Relaxed structures: Au3NbTe4

In Au3NbTe4, every Nb atom was replaced by V or Ta. Each began in the structure of Au3NbTe4, and the atoms and the lattice relaxed within its symmetry.

Au3VTe4 (P-42m), relaxed in PBEsol (VASP):
{"group": "P-42m", "cell": {"a": 5.952, "c": 5.843}, "sites": [["Au", "1b", 0.5, 0.5, 0.5], ["Au", "2f", 0, 0.5, 0.5], ["Te", "4n", 0.2318, 0.2318, 0.1983], ["V", "1d", 0.5, 0.5, 0]]}

Au3TaTe4 (P-42m), unstable to distortion according to a learned potential, relaxed in PBEsol (VASP):
{"group": "P-42m", "cell": {"a": 6.025, "c": 5.968}, "sites": [["Au", "1b", 0.5, 0.5, 0.5], ["Au", "2f", 0, 0.5, 0.5], ["Ta", "1d", 0.5, 0.5, 0], ["Te", "4n", 0.226, 0.226, 0.2095]]}
